Relaxed structures: CuPtNi2Al2

In CuPtNi2Al2, every Pt atom was replaced by Rh, Pd or Ag. Each began in the structure of CuPtNi2Al2, and the atoms and the lattice relaxed within its symmetry.

CuRhNi2Al2 (Amm2), relaxed in PBEsol:
{"group": "Amm2", "cell": {"a": 3.639, "b": 3.721, "c": 10.76}, "sites": [["Al", "2b", 0.5, 0, 0.1568], ["Al", "2b", 0.5, 0, 0.8456], ["Cu", "2a", 0, 0, 0.6698], ["Ni", "2a", 0, 0, 0.3284], ["Ni", "2a", 0, 0, 0.9997], ["Rh", "2b", 0.5, 0, 0.4998]]}

CuRhNi2Al2 (Amm2), relaxed in r2SCAN+rVV10:
{"group": "Amm2", "cell": {"a": 3.649, "b": 3.726, "c": 10.69}, "sites": [["Al", "2b", 0.5, 0, 0.1572], ["Al", "2b", 0.5, 0, 0.8451], ["Cu", "2a", 0, 0, 0.6701], ["Ni", "2a", 0, 0, 0.3282], ["Ni", "2a", 0, 0, 0.9998], ["Rh", "2b", 0.5, 0, 0.4997]]}

CuPdNi2Al2 (Amm2), relaxed in PBEsol:
{"group": "Amm2", "cell": {"a": 3.566, "b": 3.742, "c": 11.052}, "sites": [["Al", "2b", 0.5, 0, 0.1595], ["Al", "2b", 0.5, 0, 0.8448], ["Cu", "2a", 0, 0, 0.6698], ["Ni", "2a", 0, 0, 0.0006], ["Ni", "2a", 0, 0, 0.3257], ["Pd", "2b", 0.5, 0, 0.4996]]}

CuPdNi2Al2 (Amm2), relaxed in r2SCAN+rVV10:
{"group": "Amm2", "cell": {"a": 3.56, "b": 3.75, "c": 11.029}, "sites": [["Al", "2b", 0.5, 0, 0.1601], ["Al", "2b", 0.5, 0, 0.8442], ["Cu", "2a", 0, 0, 0.6702], ["Ni", "2a", 0, 0, 0.0005], ["Ni", "2a", 0, 0, 0.3254], ["Pd", "2b", 0.5, 0, 0.4997]]}

CuAgNi2Al2 (Amm2), relaxed in r2SCAN:
{"group": "Amm2", "cell": {"a": 2.906, "b": 4.219, "c": 12.495}, "sites": [["Ag", "2b", 0.5, 0, 0.4979], ["Al", "2b", 0.5, 0, 0.1616], ["Al", "2b", 0.5, 0, 0.8434], ["Cu", "2a", 0, 0, 0.6777], ["Ni", "2a", 0, 0, 0.0033], ["Ni", "2a", 0, 0, 0.3162]]}

CuAgNi2Al2 (Amm2), relaxed in PBEsol:
{"group": "Amm2", "cell": {"a": 2.923, "b": 4.188, "c": 12.403}, "sites": [["Ag", "2b", 0.5, 0, 0.4979], ["Al", "2b", 0.5, 0, 0.1612], ["Al", "2b", 0.5, 0, 0.8437], ["Cu", "2a", 0, 0, 0.6774], ["Ni", "2a", 0, 0, 0.0033], ["Ni", "2a", 0, 0, 0.3165]]}

CuAgNi2Al2 (Amm2), relaxed in r2SCAN+rVV10:
{"group": "Amm2", "cell": {"a": 2.9, "b": 4.204, "c": 12.449}, "sites": [["Ag", "2b", 0.5, 0, 0.498], ["Al", "2b", 0.5, 0, 0.1617], ["Al", "2b", 0.5, 0, 0.8431], ["Cu", "2a", 0, 0, 0.6774], ["Ni", "2a", 0, 0, 0.0031], ["Ni", "2a", 0, 0, 0.3167]]}
